Relaxed structures: PdTa2O6

The Pd and Ta atoms of PdTa2O6 were arranged in different patterns on the sites that they share. All patterns used one cell of 18 atoms with 6 of these sites, and the atoms and the lattice relaxed.

PdTa2O6 (P42/mnm), relaxed in vdW-DF3-opt1 (Quantum ESPRESSO):
{"group": "P4_2/mnm", "cell": {"a": 4.822, "c": 9.267}, "sites": [["O", "4f", 0.1851, 0.8149, 0.5], ["O", "8j", 0.2106, 0.7894, 0.1833], ["Pd", "2a", 0, 0, 0], ["Ta", "4e", 0, 0, 0.3312]]}

PdTa2O6 (P-421m), unstable to distortion according to a learned potential, relaxed in PBEsol (VASP):
{"group": "P-42_1m", "cell": {"a": 4.778, "c": 9.365}, "sites": [["O", "4e", 0.1982, 0.6982, 0.9199], ["O", "4e", 0.2089, 0.7089, 0.6007], ["O", "4e", 0.2161, 0.7161, 0.218], ["Pd", "2c", 0, 0.5, 0.4031], ["Ta", "2c", 0, 0.5, 0.0842], ["Ta", "2c", 0, 0.5, 0.7327]]}

PdTa2O6 (Cmmm), relaxed in PBEsol (VASP):
{"group": "Cmmm", "cell": {"a": 6.724, "b": 6.795, "c": 9.29}, "sites": [["O", "4g", 0.2132, 0.5, 0], ["O", "4j", 0, 0.2011, 0.5], ["O", "8n", 0, 0.1876, 0.1714], ["O", "8o", 0.2072, 0.5, 0.35], ["Pd", "4l", 0, 0.5, 0.165], ["Ta", "2a", 0, 0, 0], ["Ta", "2c", 0, 0.5, 0.5], ["Ta", "4k", 0, 0, 0.3267]]}

PdTa2O6 (Cmmm), relaxed in vdW-DF3-opt1 (Quantum ESPRESSO):
{"group": "Cmmm", "cell": {"a": 6.741, "b": 6.81, "c": 9.335}, "sites": [["O", "4g", 0.214, 0.5, 0], ["O", "4j", 0, 0.2011, 0.5], ["O", "8n", 0, 0.1865, 0.1716], ["O", "8o", 0.2077, 0.5, 0.3509], ["Pd", "4l", 0, 0.5, 0.1654], ["Ta", "2a", 0, 0, 0], ["Ta", "2c", 0, 0.5, 0.5], ["Ta", "4k", 0, 0, 0.327]]}
